Relaxed structures: CuInO2

In CuInO2, one In atom in 7 was replaced by Zn or Hg. All runs used one cell of 28 atoms, in which the atoms and the lattice relaxed.

Hg substituting for In in CuInO2 (R-3m), 1 in 7, spin-polarized, relaxed in PBEsol:
{"group": "R-3", "cell": {"a": 8.8, "c": 17.345}, "sites": [["Cu", "3a", 0, 0, 0], ["Cu", "18f", 0.0557, 0.7977, 0.6672], ["Hg", "3b", 0, 0, 0.5], ["In", "18f", 0.0464, 0.8094, 0.1676], ["O", "6c", 0, 0, 0.1057], ["O", "18f", 0.0471, 0.8085, 0.7713], ["O", "18f", 0.0536, 0.794, 0.5636]]}
